Relaxed structures: Mg9Si5

In Mg9Si5, one Si atom in 10 (site 3 of 3) was replaced by In, Pb or Bi. All runs used one cell of 28 atoms, in which the atoms and the lattice relaxed.

Mg9Si5 (P63/m), relaxed in rMS-RPBEl (VASP):
{"group": "P6_3/m", "cell": {"a": 7.203, "c": 12.365}, "sites": [["Mg", "6h", 0.0726, 0.7263, 0.75], ["Mg", "12i", 0.0842, 0.6791, 0.0832], ["Si", "2c", "1/3", "2/3", 0.25], ["Si", "4e", 0, 0, 0.101], ["Si", "4f", "1/3", "2/3", 0.5872]]}

In substituting for Si (site 3 of 3) in Mg9Si5 (P63/m), 1 in 10, relaxed in r2SCAN (our DFT code):
28
Lattice="7.2307 0 0 -3.6153 6.2619 0 0 0 12.2268" pbc="T T T"
Mg 0.863 2.516 1.013
Mg -1.868 4.257 1.013
Mg 1.005 5.751 1.013
Si 3.615 2.087 1.053
Si 0 0 1.292
Si 0 4.175 3.045
Mg 2.245 0.443 3.06
Mg 5.724 1.723 3.06
Mg 2.876 4.096 3.06
Si 0 0 4.881
Si 3.615 2.087 4.964
Mg 0.887 2.509 5.059
Mg -1.886 4.239 5.059
Mg 0.999 5.775 5.059
Mg 2.597 0.601 7.105
Mg 5.412 1.949 7.105
Mg 2.837 3.712 7.105
Si 0 0 7.331
In 0 4.175 7.292
Mg 0.774 2.043 9.201
Si 3.615 2.087 9.193
Mg -2.233 4.57 9.201
Mg 1.459 5.91 9.201
Si 0 0 11.059
Si 0 4.175 11.147
Mg 2.641 0.517 11.201
Mg 5.463 2.028 11.201
Mg 2.743 3.717 11.201

In substituting for Si (site 3 of 3) in Mg9Si5 (P63/m), 1 in 10, relaxed in PBEsol (our DFT code):
28
Lattice="7.2185 0 0 -3.6093 6.2514 0 0 0 12.1631" pbc="T T T"
Mg 0.854 2.507 0.996
Mg -1.865 4.258 0.996
Mg 1.011 5.737 0.996
Si 3.609 2.084 1.055
Si 0 0 1.321
Mg 2.252 0.448 3.042
Mg 5.704 1.726 3.042
Mg 2.871 4.077 3.042
Si 0 4.168 3.024
Si 0 0 4.853
Si 3.609 2.084 4.929
Mg 0.879 2.505 5.033
Mg -1.879 4.238 5.033
Mg 1 5.76 5.033
Mg 2.588 0.599 7.059
Mg 5.406 1.942 7.059
Mg 2.834 3.711 7.059
Si 0 0 7.302
In 0 4.168 7.271
Si 3.609 2.084 9.137
Mg 0.769 2.036 9.162
Mg -2.23 4.567 9.162
Mg 1.461 5.899 9.162
Si 0 0 11.024
Mg 2.637 0.518 11.143
Mg 5.452 2.025 11.143
Mg 2.739 3.709 11.143
Si 0 4.168 11.061

In substituting for Si (site 3 of 3) in Mg9Si5 (P63/m), 1 in 10, relaxed in rMS-RPBEl (VASP):
28
Lattice="7.2977 0 0 -3.6488 6.32 0 0 0 12.2922" pbc="T T T"
Mg 0.87 2.532 1.017
Mg -1.891 4.3 1.017
Mg 1.021 5.808 1.017
Si 3.649 2.107 1.055
Si 0 0 1.32
Mg 2.272 0.449 3.076
Mg 5.772 1.743 3.076
Mg 2.902 4.127 3.076
Si 0 4.213 3.06
Si 0 0 4.908
Si 3.649 2.107 4.983
Mg 0.893 2.527 5.083
Mg -1.907 4.283 5.083
Mg 1.014 5.83 5.083
Mg 2.613 0.61 7.137
Mg 5.463 1.958 7.137
Mg 2.87 3.752 7.137
In 0 4.213 7.342
Si 0 0 7.375
Si 3.649 2.107 9.239
Mg 0.779 2.049 9.256
Mg -2.264 4.62 9.256
Mg 1.484 5.97 9.256
Si 0 0 11.134
Si 0 4.213 11.194
Mg 2.666 0.518 11.257
Mg 5.516 2.05 11.257
Mg 2.764 3.752 11.257

Pb substituting for Si (site 3 of 3) in Mg9Si5 (P63/m), 1 in 10, relaxed in r2SCAN (our DFT code):
28
Lattice="7.2029 0 0 -3.6015 6.2379 0 0 0 12.3891" pbc="T T T"
Mg 0.85 2.521 1.021
Mg -1.843 4.241 1.021
Mg 0.993 5.713 1.021
Si 3.601 2.079 1.06
Si 0 0 1.318
Mg 2.232 0.44 3.077
Mg 5.705 1.713 3.077
Mg 2.867 4.084 3.077
Si 0 4.159 3.062
Si 0 0 5.007
Si 3.601 2.079 5.04
Mg 0.889 2.518 5.064
Mg -1.865 4.209 5.064
Mg 0.976 5.749 5.064
Mg 2.554 0.625 7.183
Mg 5.384 1.899 7.183
Mg 2.866 3.714 7.183
Pb 0 4.159 7.351
Si 0 0 7.49
Si 3.601 2.079 9.304
Mg 0.759 2.056 9.378
Mg -2.201 4.552 9.378
Mg 1.441 5.867 9.378
Si 0 0 11.24
Si 0 4.159 11.325
Mg 2.64 0.515 11.361
Mg 5.437 2.029 11.361
Mg 2.728 3.694 11.361

Pb substituting for Si (site 3 of 3) in Mg9Si5 (P63/m), 1 in 10, relaxed in PBEsol (our DFT code):
28
Lattice="7.199 0 0 -3.5995 6.2345 0 0 0 12.3061" pbc="T T T"
Mg 0.845 2.506 0.998
Mg -1.852 4.25 0.998
Mg 1.007 5.713 0.998
Si 3.6 2.078 1.06
Si 0 0 1.364
Si 0 4.156 3.03
Mg 2.242 0.447 3.056
Mg 5.691 1.718 3.056
Mg 2.866 4.069 3.056
Si 0 0 4.989
Si 3.6 2.078 4.984
Mg 0.885 2.513 5.024
Mg -1.866 4.212 5.024
Mg 0.981 5.745 5.024
Mg 2.541 0.63 7.116
Mg 5.383 1.886 7.116
Mg 2.874 3.719 7.116
Pb 0 4.156 7.324
Si 0 0 7.47
Si 3.6 2.078 9.232
Mg 0.757 2.037 9.326
Mg -2.214 4.56 9.326
Mg 1.457 5.872 9.326
Si 0 0 11.206
Si 0 4.156 11.217
Mg 2.64 0.516 11.282
Mg 5.432 2.028 11.282
Mg 2.726 3.691 11.282

Pb substituting for Si (site 3 of 3) in Mg9Si5 (P63/m), 1 in 10, relaxed in rMS-RPBEl (VASP):
28
Lattice="7.2696 0 0 -3.6348 6.2956 0 0 0 12.4558" pbc="T T T"
Mg 0.857 2.537 1.023
Mg -1.866 4.285 1.023
Mg 1.009 5.769 1.023
Si 3.635 2.099 1.064
Si 0 0 1.345
Mg 2.26 0.449 3.093
Mg 5.751 1.732 3.093
Mg 2.894 4.114 3.093
Si 0 4.197 3.076
Si 0 0 5.034
Si 3.635 2.099 5.057
Mg 0.894 2.536 5.089
Mg -1.886 4.254 5.089
Mg 0.992 5.802 5.089
Mg 2.569 0.638 7.215
Mg 5.433 1.906 7.215
Mg 2.903 3.752 7.215
Pb 0 4.197 7.406
Si 0 0 7.535
Mg 0.764 2.065 9.434
Si 3.635 2.099 9.353
Mg -2.229 4.602 9.434
Mg 1.465 5.925 9.434
Si 0 0 11.316
Mg 2.663 0.517 11.419
Mg 5.49 2.047 11.419
Mg 2.751 3.731 11.419
Si 0 4.197 11.376

Bi substituting for Si (site 3 of 3) in Mg9Si5 (P63/m), 1 in 10, relaxed in r2SCAN (our DFT code):
28
Lattice="7.2077 0 0 -3.6039 6.2421 0 0 0 12.4493" pbc="T T T"
Mg 0.848 2.508 1.016
Mg -1.856 4.253 1.016
Mg 1.008 5.723 1.016
Si 3.604 2.081 1.06
Si 0 0 1.376
Mg 2.247 0.459 3.052
Mg 5.687 1.716 3.052
Mg 2.878 4.066 3.052
Si 0 4.161 3.061
Mg 0.909 2.501 5.006
Mg -1.892 4.204 5.006
Mg 0.983 5.779 5.006
Si 0 0 5.101
Si 3.604 2.081 5.081
Mg 2.515 0.661 7.206
Mg 5.378 1.847 7.206
Mg 2.919 3.734 7.206
Bi 0 4.161 7.353
Si 0 0 7.619
Si 3.604 2.081 9.339
Mg 0.756 2.009 9.494
Mg -2.242 4.583 9.494
Mg 1.487 5.892 9.494
Si 0 0 11.357
Mg 2.653 0.511 11.424
Mg 5.439 2.043 11.424
Mg 2.719 3.689 11.424
Si 0 4.161 11.351

Bi substituting for Si (site 3 of 3) in Mg9Si5 (P63/m), 1 in 10, relaxed in PBEsol (our DFT code):
28
Lattice="7.1975 0 0 -3.5988 6.2332 0 0 0 12.3808" pbc="T T T"
Mg 0.839 2.499 0.994
Mg -1.854 4.257 0.994
Mg 1.015 5.711 0.994
Si 3.599 2.078 1.065
Si 0 0 1.405
Mg 2.253 0.46 3.04
Mg 5.673 1.722 3.04
Mg 2.87 4.052 3.04
Si 0 4.155 3.035
Si 3.599 2.078 5.028
Mg 0.897 2.503 4.986
Mg -1.88 4.205 4.986
Mg 0.983 5.759 4.986
Si 0 0 5.069
Mg 2.506 0.668 7.151
Mg 5.366 1.836 7.151
Mg 2.924 3.729 7.151
Bi 0 4.155 7.336
Si 0 0 7.583
Si 3.599 2.078 9.283
Mg 0.751 2.01 9.446
Mg -2.233 4.578 9.446
Mg 1.483 5.878 9.446
Si 0 0 11.319
Si 0 4.155 11.271
Mg 2.648 0.515 11.362
Mg 5.427 2.036 11.362
Mg 2.721 3.682 11.362

Bi substituting for Si (site 3 of 3) in Mg9Si5 (P63/m), 1 in 10, relaxed in rMS-RPBEl (VASP):
28
Lattice="7.2731 0 0 -3.6365 6.2987 0 0 0 12.5127" pbc="T T T"
Mg 0.854 2.528 1.018
Mg -1.874 4.296 1.018
Mg 1.021 5.774 1.018
Si 3.637 2.1 1.065
Si 0 0 1.391
Mg 2.273 0.463 3.069
Mg 5.735 1.737 3.069
Mg 2.901 4.098 3.069
Si 0 4.199 3.077
Mg 0.911 2.524 5.041
Mg -1.906 4.248 5.041
Mg 0.996 5.825 5.041
Si 0 0 5.11
Si 3.637 2.1 5.095
Mg 2.534 0.674 7.241
Mg 5.422 1.858 7.241
Mg 2.953 3.767 7.241
Bi 0 4.199 7.413
Si 0 0 7.644
Si 3.637 2.1 9.389
Mg 0.759 2.031 9.54
Mg -2.257 4.626 9.54
Mg 1.498 5.941 9.54
Si 0 0 11.419
Si 0 4.199 11.406
Mg 2.673 0.515 11.48
Mg 5.491 2.057 11.48
Mg 2.746 3.726 11.48
